Relaxed structures: Pb4SeS3

One point defect at a time was put into Pb4SeS3: Se vacancy; Se-on-Pb antisite (next to 4 S and 2 Se). The perfect cell has 32 atoms. Its lattice was held, and the atoms relaxed.

A neutral Se vacancy in Pb4SeS3 (Pm-3m), 32-atom cell, spin-polarized, relaxed in PBE (VASP):
{"group": "Im-3m", "cell": {"a": 12.137}, "sites": [["Pb", "8c", 0.25, 0.25, 0.25], ["Pb", "12d", 0, 0.25, 0.5], ["Pb", "12e", 0, 0, 0.2466], ["S", "24h", 0, 0.2493, 0.2493], ["Se", "6b", 0, 0, 0.5]]}

A neutral Se-on-Pb antisite (next to 4 S and 2 Se) in Pb4SeS3 (Pm-3m), 32-atom cell, relaxed in PBE (VASP):
{"group": "I4mm", "cell": {"a": 12.137, "c": 12.137}, "sites": [["Pb", "2a", 0, 0, 0.2388], ["Pb", "4b", 0, 0.5, 0.2518], ["Pb", "8c", 0.2494, 0.2494, 0.7432], ["Pb", "8d", 0, 0.2495, 0.9895], ["Pb", "8d", 0, 0.2529, 0.494], ["S", "8c", 0.2498, 0.2498, 0.0042], ["S", "8d", 0, 0.2479, 0.2581], ["S", "8d", 0, 0.2611, 0.7552], ["Se", "2a", 0, 0, 0.0015], ["Se", "2a", 0, 0, 0.5302], ["Se", "2a", 0, 0, 0.7291], ["Se", "4b", 0, 0.5, 0.0067]]}
